Relaxed structures: MgTe

The crystal structure of MgTe was changed from rocksalt to P3221 or P3121. The composition was held, and the atoms and the lattice relaxed within each structure's symmetry.

MgTe (Fm-3m), started as rocksalt, relaxed in PBE+D3(BJ) (ABINIT):
{"group": "Fm-3m", "cell": {"a": 5.878}, "sites": [["Mg", "4a", 0, 0, 0], ["Te", "4b", 0, 0, 0.5]]}
